Sn2C3 (Imma)

This crystal was modelled from Ge2C3 (Imma; itself made from C by substitution) by replacing Ge by Sn.

How was it computed?
r2SCAN+D3(BJ): meta-GGA DFT (our DFT code), gave the structure
HSE06+D3(BJ): hybrid DFT (our DFT code), relaxed for itself

Computing times, on virtual CPUs of a shared AMD EPYC server
Method | k-points | One run
r2SCAN+D3(BJ) (our DFT code) | 11×11×11 | 1.8 min on 2 CPUs
r2SCAN+D3(BJ) (VASP) | 11×11×11 | not given
MS-PBEl (VASP) | 11×11×11 | not given
r2SCAN+D3(BJ)-ATM (our DFT code) | 11×11×11 | 67 s on 2 CPUs
HISS (our DFT code) | 10×10×10 | 92 s on 16 CPUs
HSE06+D3(BJ) (our DFT code) | 10×10×10 | 51 s on 16 CPUs
One run is the wall time to compute the 10-atom cell from scratch, at fixed geometry with those k-points, plus any analysis of its bands, orbitals and charges, which differs between methods.

An atom moved by 0.8 Å as the cell relaxed, so its bonds may not be those that it was built with. The cell's proportions changed by 32% as it relaxed. A machine-learned potential finds that this structure, once disturbed, distorts and gains at least 672 meV per atom. The formation energy's elemental references include diamond-cubic C. HSE06+D3(BJ) (our DFT code): In tests on layered crystals, this functional made a layer's own lattice about 1% too small, and put the layers about 3% too close. HSE06+D3(BJ) tends to make a metal's bands too wide and its moments too large, so a GGA is often nearer to measurement. The density of states is a broadened average over interpolated bands, and can be 20% or more from the value at the Fermi level itself. A review of the runs doubts the density of states, as the k-mesh, or the interpolation on it, may be too coarse.

Where are the atoms?
The crystal is orthorhombic (Imma). Its primitive cell in POSCAR format:
Sn2C3
1.0
-2.6556 0 0
0 0 -4.8806
1.3278 -14.9297 -2.4403
C Sn
6 4
Direct
0.25 0.9997 0.5
0.75 0.0003 0.5
0.5 0.6699 0
0 0.8302 0
0 0.1698 0
0.5 0.3301 0
0.8722 0.128 0.7444
0.3722 0.6276 0.7444
0.6278 0.3724 0.2556
0.1278 0.872 0.2556

What does the calculation predict?
Property | Method and value
Formation energy (eV/atom) | r2SCAN+D3(BJ) gives 1.058, HSE06+D3(BJ) gives 1.136
Volume per atom (Å³) | r2SCAN+D3(BJ) gives 19.35, HSE06+D3(BJ) gives 17.15
Density of states at E_F (states/eV per atom) | r2SCAN+D3(BJ) gives 0.33, HSE06+D3(BJ) gives 0.27

It has no band gap in r2SCAN+D3(BJ), and the states at the Fermi level are mainly Sn p and C p. It has none in HISS or HSE06+D3(BJ) either. With 15×15×15 k-points in place of 11×11×11, r2SCAN+D3(BJ) gives a density of states at E_F of 0.28 states/eV per atom.

What is known of its stability?
At 0 K, rVV10 in our DFT code finds it unstable, with imaginary vibration at the zone centre (down to 106i cm⁻¹). In r2SCAN+D3(BJ) it is unstable against its elements.